Relaxed structures: NbIrCoNi

In NbIrCoNi, every Nb atom was replaced by Ti, Mo, Ta or W. Each began in the structure of NbIrCoNi, and the atoms and the lattice relaxed within its symmetry.

NbIrCoNi (Pmmm), spin-polarized, relaxed in LDA (GPAW):
{"group": "Pmmm", "cell": {"a": 3.637, "b": 3.65, "c": 3.753}, "sites": [["Co", "1f", 0.5, 0.5, 0], ["Ir", "1d", 0.5, 0, 0.5], ["Nb", "1a", 0, 0, 0], ["Ni", "1g", 0, 0.5, 0.5]]}

NbIrCoNi (Pmmm), spin-polarized, relaxed in TPSS (VASP):
{"group": "Pmmm", "cell": {"a": 3.709, "b": 3.721, "c": 3.809}, "sites": [["Co", "1f", 0.5, 0.5, 0], ["Ir", "1d", 0.5, 0, 0.5], ["Nb", "1a", 0, 0, 0], ["Ni", "1g", 0, 0.5, 0.5]]}

TiIrCoNi (Pmmm), spin-polarized, relaxed in LDA (GPAW):
{"group": "Pmmm", "cell": {"a": 3.586, "b": 3.634, "c": 3.643}, "sites": [["Co", "1f", 0.5, 0.5, 0], ["Ir", "1d", 0.5, 0, 0.5], ["Ni", "1g", 0, 0.5, 0.5], ["Ti", "1a", 0, 0, 0]]}

TiIrCoNi (Pmmm), spin-polarized, relaxed in TPSS (VASP):
{"group": "Pmmm", "cell": {"a": 3.675, "b": 3.68, "c": 3.685}, "sites": [["Co", "1f", 0.5, 0.5, 0], ["Ir", "1d", 0.5, 0, 0.5], ["Ni", "1g", 0, 0.5, 0.5], ["Ti", "1a", 0, 0, 0]]}

TiIrCoNi (Pmmm), spin-polarized, relaxed in PBE (SIESTA):
{"group": "Pmmm", "cell": {"a": 3.687, "b": 3.701, "c": 3.718}, "sites": [["Co", "1d", 0.5, 0, 0.5], ["Ir", "1f", 0.5, 0.5, 0], ["Ni", "1g", 0, 0.5, 0.5], ["Ti", "1a", 0, 0, 0]]}

MoIrCoNi (Pmmm), relaxed in LDA (GPAW):
{"group": "Pmmm", "cell": {"a": 3.602, "b": 3.605, "c": 3.72}, "sites": [["Co", "1f", 0.5, 0.5, 0], ["Ir", "1g", 0, 0.5, 0.5], ["Mo", "1a", 0, 0, 0], ["Ni", "1d", 0.5, 0, 0.5]]}

MoIrCoNi (Pmmm), relaxed in TPSS (VASP):
{"group": "Pmmm", "cell": {"a": 3.644, "b": 3.655, "c": 3.781}, "sites": [["Co", "1f", 0.5, 0.5, 0], ["Ir", "1g", 0, 0.5, 0.5], ["Mo", "1a", 0, 0, 0], ["Ni", "1d", 0.5, 0, 0.5]]}

MoIrCoNi (Pmmm), relaxed in PBE (SIESTA):
{"group": "Pmmm", "cell": {"a": 3.668, "b": 3.69, "c": 3.78}, "sites": [["Co", "1f", 0.5, 0.5, 0], ["Ir", "1d", 0.5, 0, 0.5], ["Mo", "1a", 0, 0, 0], ["Ni", "1g", 0, 0.5, 0.5]]}

TaIrCoNi (Pmmm), spin-polarized, relaxed in TPSS (VASP):
{"group": "Pmmm", "cell": {"a": 3.693, "b": 3.718, "c": 3.799}, "sites": [["Co", "1f", 0.5, 0.5, 0], ["Ir", "1d", 0.5, 0, 0.5], ["Ni", "1g", 0, 0.5, 0.5], ["Ta", "1a", 0, 0, 0]]}

TaIrCoNi (Pmmm), spin-polarized, relaxed in PBE (SIESTA):
{"group": "Pmmm", "cell": {"a": 3.707, "b": 3.737, "c": 3.822}, "sites": [["Co", "1f", 0.5, 0.5, 0], ["Ir", "1d", 0.5, 0, 0.5], ["Ni", "1g", 0, 0.5, 0.5], ["Ta", "1a", 0, 0, 0]]}

WIrCoNi (Pmmm), relaxed in LDA (GPAW):
{"group": "Pmmm", "cell": {"a": 3.607, "b": 3.609, "c": 3.736}, "sites": [["Co", "1f", 0.5, 0.5, 0], ["Ir", "1d", 0.5, 0, 0.5], ["Ni", "1g", 0, 0.5, 0.5], ["W", "1a", 0, 0, 0]]}

WIrCoNi (Pmmm), relaxed in TPSS (VASP):
{"group": "Pmmm", "cell": {"a": 3.643, "b": 3.652, "c": 3.78}, "sites": [["Co", "1f", 0.5, 0.5, 0], ["Ir", "1d", 0.5, 0, 0.5], ["Ni", "1g", 0, 0.5, 0.5], ["W", "1a", 0, 0, 0]]}

WIrCoNi (Pmmm), relaxed in PBE (SIESTA):
{"group": "Pmmm", "cell": {"a": 3.669, "b": 3.695, "c": 3.806}, "sites": [["Co", "1f", 0.5, 0.5, 0], ["Ir", "1d", 0.5, 0, 0.5], ["Ni", "1g", 0, 0.5, 0.5], ["W", "1a", 0, 0, 0]]}

MoIrCoNi (Pmmm), held on the lattice of NbIrCoNi, spin-polarized, relaxed in PBEsol (VASP):
{"group": "Pmmm", "cell": {"a": 3.667, "b": 3.691, "c": 3.779}, "sites": [["Co", "1f", 0.5, 0.5, 0], ["Ir", "1d", 0.5, 0, 0.5], ["Mo", "1a", 0, 0, 0], ["Ni", "1g", 0, 0.5, 0.5]]}

MoIrCoNi (Pmmm), held on the lattice of NbIrCoNi, spin-polarized, relaxed in LDA (GPAW):
{"group": "Pmmm", "cell": {"a": 3.637, "b": 3.65, "c": 3.753}, "sites": [["Co", "1f", 0.5, 0.5, 0], ["Ir", "1d", 0.5, 0, 0.5], ["Mo", "1a", 0, 0, 0], ["Ni", "1g", 0, 0.5, 0.5]]}

MoIrCoNi (Pmmm), held on the lattice of NbIrCoNi, spin-polarized, relaxed in TPSS (VASP) (doubtful):
{"group": "Pmmm", "cell": {"a": 3.709, "b": 3.721, "c": 3.809}, "sites": [["Co", "1f", 0.5, 0.5, 0], ["Ir", "1d", 0.5, 0, 0.5], ["Mo", "1a", 0, 0, 0], ["Ni", "1g", 0, 0.5, 0.5]]}

MoIrCoNi (Pmmm), held on the lattice of NbIrCoNi, spin-polarized, relaxed in PBE (SIESTA):
{"group": "Pmmm", "cell": {"a": 3.709, "b": 3.735, "c": 3.82}, "sites": [["Co", "1f", 0.5, 0.5, 0], ["Ir", "1d", 0.5, 0, 0.5], ["Mo", "1a", 0, 0, 0], ["Ni", "1g", 0, 0.5, 0.5]]}
